Relaxed structures: Ti4PdPt3Ge4

In Ti4PdPt3Ge4, every Ti atom was replaced by Zr or Hf. Each began in the structure of Ti4PdPt3Ge4, and the atoms and the lattice relaxed within its symmetry.

Ti4PdPt3Ge4 (P-43m), relaxed in HSE06 (our DFT code):
{"group": "P-43m", "cell": {"a": 5.923}, "sites": [["Ge", "4e", 0.2512, 0.2512, 0.7488], ["Pd", "1b", 0.5, 0.5, 0.5], ["Pt", "3d", 0, 0, 0.5], ["Ti", "4e", 0.2501, 0.2501, 0.2501]]}

Ti4PdPt3Ge4 (P-43m), relaxed in AM05 (VASP):
{"group": "P-43m", "cell": {"a": 5.903}, "sites": [["Ge", "4e", 0.2514, 0.2514, 0.7486], ["Pd", "1b", 0.5, 0.5, 0.5], ["Pt", "3d", 0, 0, 0.5], ["Ti", "4e", 0.2501, 0.2501, 0.2501]]}

Ti4PdPt3Ge4 (P-43m), relaxed in OFR2 (VASP):
{"group": "P-43m", "cell": {"a": 5.918}, "sites": [["Ge", "4e", 0.2513, 0.2513, 0.7487], ["Pd", "1b", 0.5, 0.5, 0.5], ["Pt", "3d", 0, 0, 0.5], ["Ti", "4e", 0.2502, 0.2502, 0.2502]]}

Zr4PdPt3Ge4 (P-43m), relaxed in PBEsol (our DFT code):
{"group": "P-43m", "cell": {"a": 6.123}, "sites": [["Ge", "4e", 0.2508, 0.2508, 0.7492], ["Pd", "1b", 0.5, 0.5, 0.5], ["Pt", "3d", 0, 0, 0.5], ["Zr", "4e", 0.2508, 0.2508, 0.2508]]}

Zr4PdPt3Ge4 (P-43m), relaxed in r2SCAN (our DFT code):
{"group": "P-43m", "cell": {"a": 6.161}, "sites": [["Ge", "4e", 0.2506, 0.2506, 0.7494], ["Pd", "1b", 0.5, 0.5, 0.5], ["Pt", "3d", 0, 0, 0.5], ["Zr", "4e", 0.2507, 0.2507, 0.2507]]}

Zr4PdPt3Ge4 (P-43m), relaxed in AM05 (VASP):
{"group": "P-43m", "cell": {"a": 6.116}, "sites": [["Ge", "4e", 0.2507, 0.2507, 0.7493], ["Pd", "1b", 0.5, 0.5, 0.5], ["Pt", "3d", 0, 0, 0.5], ["Zr", "4e", 0.2508, 0.2508, 0.2508]]}

Zr4PdPt3Ge4 (P-43m), relaxed in OFR2 (VASP):
{"group": "P-43m", "cell": {"a": 6.131}, "sites": [["Ge", "4e", 0.2508, 0.2508, 0.7492], ["Pd", "1b", 0.5, 0.5, 0.5], ["Pt", "3d", 0, 0, 0.5], ["Zr", "4e", 0.2507, 0.2507, 0.2507]]}

Hf4PdPt3Ge4 (P-43m), relaxed in PBEsol (our DFT code):
{"group": "P-43m", "cell": {"a": 6.099}, "sites": [["Ge", "4e", 0.2512, 0.2512, 0.7488], ["Hf", "4e", 0.2506, 0.2506, 0.2506], ["Pd", "1b", 0.5, 0.5, 0.5], ["Pt", "3d", 0, 0, 0.5]]}

Hf4PdPt3Ge4 (P-43m), relaxed in r2SCAN (our DFT code):
{"group": "P-43m", "cell": {"a": 6.129}, "sites": [["Ge", "4e", 0.2511, 0.2511, 0.7489], ["Hf", "4e", 0.2505, 0.2505, 0.2505], ["Pd", "1b", 0.5, 0.5, 0.5], ["Pt", "3d", 0, 0, 0.5]]}

Hf4PdPt3Ge4 (P-43m), relaxed in AM05 (VASP):
{"group": "P-43m", "cell": {"a": 6.081}, "sites": [["Ge", "4e", 0.2511, 0.2511, 0.7489], ["Hf", "4e", 0.2505, 0.2505, 0.2505], ["Pd", "1b", 0.5, 0.5, 0.5], ["Pt", "3d", 0, 0, 0.5]]}

Hf4PdPt3Ge4 (P-43m), relaxed in OFR2 (VASP):
{"group": "P-43m", "cell": {"a": 6.093}, "sites": [["Ge", "4e", 0.2513, 0.2513, 0.7487], ["Hf", "4e", 0.2505, 0.2505, 0.2505], ["Pd", "1b", 0.5, 0.5, 0.5], ["Pt", "3d", 0, 0, 0.5]]}

Hf4PdPt3Ge4 (P-43m), held on the lattice of Ti4PdPt3Ge4, relaxed in HSE06 (our DFT code):
{"group": "P-43m", "cell": {"a": 5.923}, "sites": [["Ge", "4e", 0.2505, 0.2505, 0.7495], ["Hf", "4e", 0.2517, 0.2517, 0.2517], ["Pd", "1b", 0.5, 0.5, 0.5], ["Pt", "3d", 0, 0, 0.5]]}

Hf4PdPt3Ge4 (P-43m), held on the lattice of Ti4PdPt3Ge4, relaxed in PBEsol (our DFT code):
{"group": "P-43m", "cell": {"a": 5.911}, "sites": [["Ge", "4e", 0.2509, 0.2509, 0.7491], ["Hf", "4e", 0.2515, 0.2515, 0.2515], ["Pd", "1b", 0.5, 0.5, 0.5], ["Pt", "3d", 0, 0, 0.5]]}

Hf4PdPt3Ge4 (P-43m), held on the lattice of Ti4PdPt3Ge4, relaxed in r2SCAN (our DFT code):
{"group": "P-43m", "cell": {"a": 5.94}, "sites": [["Ge", "4e", 0.2507, 0.2507, 0.7493], ["Hf", "4e", 0.2515, 0.2515, 0.2515], ["Pd", "1b", 0.5, 0.5, 0.5], ["Pt", "3d", 0, 0, 0.5]]}

Hf4PdPt3Ge4 (P-43m), held on the lattice of Ti4PdPt3Ge4, relaxed in AM05 (VASP):
{"group": "P-43m", "cell": {"a": 5.903}, "sites": [["Ge", "4e", 0.2508, 0.2508, 0.7492], ["Hf", "4e", 0.2515, 0.2515, 0.2515], ["Pd", "1b", 0.5, 0.5, 0.5], ["Pt", "3d", 0, 0, 0.5]]}

Hf4PdPt3Ge4 (P-43m), held on the lattice of Ti4PdPt3Ge4, relaxed in OFR2 (VASP):
{"group": "P-43m", "cell": {"a": 5.918}, "sites": [["Ge", "4e", 0.2508, 0.2508, 0.7492], ["Hf", "4e", 0.2515, 0.2515, 0.2515], ["Pd", "1b", 0.5, 0.5, 0.5], ["Pt", "3d", 0, 0, 0.5]]}
